Relaxed structures: LiBaBO3

The amount of Zn in LiBaBO3 was varied, by putting it in place of one B atom in cells of 48 and 24 atoms. In each cell the atoms and the lattice relaxed.

Zn substituting for B in LiBaBO3 (P21/c), 12.5% Zn, spin-polarized, relaxed in HSE06:
48
Lattice="-3.5204 -0.018 6.618 6.5455 -7.1476 0.0187 6.607 7.2034 0.0123" pbc="T T T"
O 4.138 2.259 0.199
O 10.694 2.286 0.2
O 1.529 -0.071 0.258
O 8.137 -0.044 0.286
B 11.487 1.222 0.526
B 4.926 1.192 0.579
Li 6.387 6.749 0.958
Ba 8.142 -4.596 1.097
Ba 8.179 2.556 1.078
Li 6.494 -0.481 1.296
O 5.612 4.849 1.354
O 5.827 -2.414 1.554
O 5.539 -6.009 1.736
O 5.581 1.228 1.798
Li 4.856 -4.117 2.032
Li 4.833 3.097 1.984
Ba 3.28 -0.981 2.268
Ba 9.76 -1.002 2.256
B 6.454 -2.409 2.786
Zn 6.53 5.041 2.863
O 3.244 -3.641 3.046
O 3.268 3.586 3.094
O 7.201 -1.32 3.163
O 2.453 1.36 3.448
O 9.024 1.334 3.473
O 6.319 -3.524 3.587
O 1.079 -1.097 3.63
O 6.331 3.443 3.773
B 3.115 -4.75 3.853
B 3.141 2.461 3.881
Ba -0.134 1.037 4.425
Ba 6.398 0.969 4.388
Li 4.695 -3.063 4.623
Li 4.732 4.072 4.713
O 4.172 -1.122 4.825
O 4.329 6.073 4.768
O 3.715 -4.726 5.108
Li 9.757 0.568 5.246
O 3.685 2.469 5.156
Li 3.076 0.493 5.263
Ba 1.425 4.54 5.515
Ba 1.497 -2.632 5.668
B -1.798 -1.186 6.061
B 4.738 -1.166 6.086
O 8.131 0.127 6.286
O 1.534 0.054 6.413
O -1.154 -2.312 6.509
O 5.422 -2.293 6.482

Zn substituting for B in LiBaBO3 (P21/c), 12.5% Zn, spin-polarized, relaxed in PBEsol:
48
Lattice="-3.4364 -0.0235 6.5436 6.4451 -7.1111 0.0543 6.5101 7.1706 0.0383" pbc="T T T"
O 4.069 2.271 0.207
O 10.523 2.287 0.249
O 1.537 -0.039 0.252
O 8.032 -0.006 0.31
B 4.832 1.181 0.59
B 11.3 1.208 0.592
Li 6.325 6.693 1.015
Ba 7.999 -4.552 1.143
Ba 8.005 2.57 1.135
Li 6.424 -0.485 1.325
O 5.594 4.824 1.341
O 5.763 -2.415 1.54
O 5.44 -5.995 1.788
O 5.484 1.193 1.819
Li 4.772 -4.095 2.032
Li 4.802 3.09 2.018
Ba 3.278 -0.968 2.238
Ba 9.662 -0.975 2.262
B 6.388 -2.4 2.785
Zn 6.472 4.998 2.901
O 3.177 -3.596 3.049
O 3.218 3.603 3.09
O 7.125 -1.298 3.165
O 2.433 1.346 3.388
O 8.891 1.315 3.477
O 6.259 -3.529 3.581
O 1.101 -1.049 3.608
O 6.258 3.378 3.727
B 3.064 -4.725 3.843
B 3.094 2.457 3.86
Ba -0.152 1.032 4.395
Ba 6.292 0.969 4.4
Li 4.652 -3.048 4.612
Li 4.701 4.035 4.682
O 4.315 6.045 4.718
O 4.14 -1.118 4.779
O 3.661 -4.701 5.11
Li 3.034 0.478 5.219
Li 9.622 0.555 5.247
O 3.609 2.459 5.155
Ba 1.461 4.515 5.46
Ba 1.507 -2.645 5.596
B -1.717 -1.18 5.995
B 4.706 -1.154 6.05
O 8.018 0.086 6.289
O 1.499 0.022 6.353
O -1.088 -2.316 6.455
O 5.381 -2.288 6.463

Zn substituting for B in LiBaBO3 (P21/c), 12.5% Zn, spin-polarized, relaxed in r2SCAN:
48
Lattice="-3.4591 -0.022 6.5906 6.495 -7.1448 0.0567 6.5591 7.2033 0.0436" pbc="T T T"
O 1.533 -0.059 0.244
O 4.121 2.278 0.224
O 8.08 -0.027 0.311
O 10.621 2.292 0.271
B 4.88 1.19 0.605
B 11.396 1.216 0.605
Li 6.366 6.731 1.015
Ba 8.071 2.578 1.149
Ba 8.064 -4.578 1.159
Li 6.467 -0.484 1.335
O 5.632 4.846 1.368
O 5.803 -2.422 1.564
O 5.487 -6.021 1.793
O 5.525 1.203 1.835
Li 4.837 3.099 2.043
Li 4.817 -4.116 2.056
Ba 3.309 -0.97 2.249
Ba 9.729 -0.981 2.283
B 6.425 -2.405 2.804
Zn 6.512 5.035 2.914
O 3.219 -3.629 3.082
O 3.256 3.603 3.126
O 7.161 -1.308 3.182
O 2.458 1.356 3.445
O 8.971 1.327 3.525
O 6.295 -3.527 3.601
O 1.097 -1.067 3.624
O 6.297 3.421 3.741
B 3.102 -4.751 3.878
B 3.134 2.461 3.895
Ba -0.151 1.046 4.434
Ba 6.335 0.972 4.443
Li 4.686 -3.06 4.643
Li 4.734 4.059 4.716
O 4.161 -1.127 4.829
O 4.338 6.07 4.763
O 3.703 -4.727 5.138
O 3.674 2.46 5.177
Li 3.062 0.484 5.264
Li 9.7 0.56 5.296
Ba 1.476 4.538 5.496
Ba 1.534 -2.651 5.643
B -1.739 -1.191 6.029
B 4.731 -1.166 6.094
O 8.093 0.102 6.348
O 1.531 0.039 6.413
O -1.106 -2.323 6.48
O 5.412 -2.295 6.495

Zn substituting for B in LiBaBO3 (P21/c), 25% Zn, spin-polarized, relaxed in HSE06:
24
Lattice="6.6495 0.214 0.1324 0.2345 7.4115 -0.0433 3.2122 0.0602 6.5432" pbc="T T T"
O 1.773 7.305 0.015
O 4.218 2.414 0.306
B 5.052 1.378 0.654
Li 6.8 7.199 1.114
Ba 1.612 2.809 1.203
O 5.85 5.015 1.47
O 5.818 1.45 1.803
Li 5.004 3.279 2.036
Ba 3.374 6.478 2.15
O 3.415 3.743 3.153
Zn 6.41 5.55 3.164
O 2.666 1.465 3.437
O 7.916 6.52 3.544
O 6.523 3.696 3.599
B 3.333 2.575 3.881
O 4.904 6.292 4.435
Ba 6.665 1.229 4.495
Li 4.922 4.141 4.631
O 3.907 2.574 5.149
Li 3.352 0.651 5.224
Ba 8.358 4.851 5.566
B 5.204 6.242 5.806
O 5.704 5.082 6.332
O 8.374 0.292 6.421

Zn substituting for B in LiBaBO3 (P21/c), 25% Zn, spin-polarized, relaxed in PBEsol:
24
Lattice="6.534 0.0674 0.0943 0.073 7.2163 -0.0197 3.1164 0.0126 6.6474" pbc="T T T"
O 1.626 7.159 0.205
O 4.072 2.286 0.272
B 4.885 1.224 0.609
Li 6.434 6.802 1.04
Ba 1.563 2.557 1.119
O 5.661 4.91 1.404
O 5.577 1.215 1.816
Li 4.877 3.118 2.107
Ba 3.336 6.236 2.225
Zn 6.53 5.098 2.969
O 3.265 3.631 3.132
O 2.521 1.352 3.422
O 6.321 3.438 3.732
O 7.722 6.181 3.704
B 3.158 2.479 3.894
Ba 6.423 1.057 4.52
Li 4.758 4.079 4.716
O 4.503 6.131 4.712
Li 3.163 0.505 5.198
O 3.681 2.484 5.192
Ba 8.073 4.539 5.674
B 4.917 6.054 6.048
O 8.131 0.131 6.423
O 5.482 4.89 6.529

Zn substituting for B in LiBaBO3 (P21/c), 25% Zn, spin-polarized, relaxed in r2SCAN:
24
Lattice="6.5795 0.0705 0.1113 0.0763 7.2639 -0.0174 3.1548 0.016 6.6935" pbc="T T T"
O 1.631 7.18 0.205
O 4.127 2.305 0.302
B 4.932 1.241 0.632
Ba 1.579 2.577 1.143
Li 6.48 6.873 1.051
O 5.71 4.937 1.442
O 5.619 1.227 1.839
Li 4.907 3.134 2.123
Ba 3.359 6.286 2.242
Zn 6.574 5.154 2.994
O 3.308 3.639 3.175
O 2.556 1.367 3.477
O 6.37 3.492 3.744
O 7.757 6.224 3.739
B 3.21 2.486 3.931
Ba 6.467 1.076 4.582
Li 4.795 4.11 4.744
O 4.521 6.155 4.766
Li 3.199 0.515 5.237
O 3.761 2.484 5.214
Ba 8.165 4.581 5.72
B 4.953 6.082 6.092
O 8.216 0.156 6.492
O 5.531 4.924 6.562
